Tetragonal Li2BaSbP from first principles

Li2BaSbP was built from Li2BaAsP (I4mm) by replacing As by Sb.

How was it computed?
r2SCAN: meta-GGA DFT (VASP), gave the structure
HSE06: hybrid DFT (VASP), at the r2SCAN geometry
PBEsol: plane-wave DFT (Quantum ESPRESSO), relaxed for itself
PET-OMat-S: machine-learned potential, relaxed for itself

Computing times, on virtual CPUs of a shared Intel Xeon server
Method | k-points | One run
r2SCAN (VASP) | 8×8×8 | not given
r2SCAN (GPAW) | 8×8×8 | 3 min on 4 CPUs
PBEsol (Quantum ESPRESSO) | 8×8×8 | not given
LAK (VASP) | 8×8×8 | not given
MS-PBEl (VASP) | 8×8×8 | not given
HSE06 (VASP) | 8×8×8 | not given
M11 (VASP) | 5×5×5 | not given
PET-OMat-S | n/a | under 1 s on 1 CPU
One run is the wall time to compute the 5-atom cell from scratch, at fixed geometry with those k-points, plus any analysis of its bands, orbitals and charges, which differs between methods. HSE06 (VASP) takes its exact exchange from every second k-point along each axis.

Spin-orbit coupling is left out of the properties listed below, though the crystal holds Sb. The formation energy's elemental references include orthorhombic P.

What does the calculation predict?
Property | Method and value
Band gap (eV) | r2SCAN gives 0.29, HSE06 gives 0.54, PBEsol gives 0.00
Formation energy (eV/atom) | r2SCAN gives −0.941, PBEsol gives −0.800, PET-OMat-S gives −0.788
Volume per atom (Å³) | r2SCAN gives 23.54, PBEsol gives 22.71, PET-OMat-S gives 23.93
Highest TO phonon at Γ (cm⁻¹) | PBEsol gives 373, PET-OMat-S gives 338

M11 typically makes a semiconductor's gap 4.2 eV too wide. The hybrid M11 in the program VASP disagrees on the band gap, giving 4.50 eV.

What is known of its stability?
At 0 K, PBEsol finds no imaginary vibration at the zone centre.

Where are the atoms?
The crystal is tetragonal (I4mm). Its primitive cell in POSCAR format:
Li2BaSbP
1.0
0 -4.6319 0
-4.6319 0 0
2.316 -2.316 -5.4853
Li P Sb Ba
2 1 1 1
Direct
0.5053 0.9947 0.9894
0.0053 0.4947 0.9894
0.6259 0.3741 0.7482
0.8634 0.1366 0.2731
0.2384 0.7616 0.5232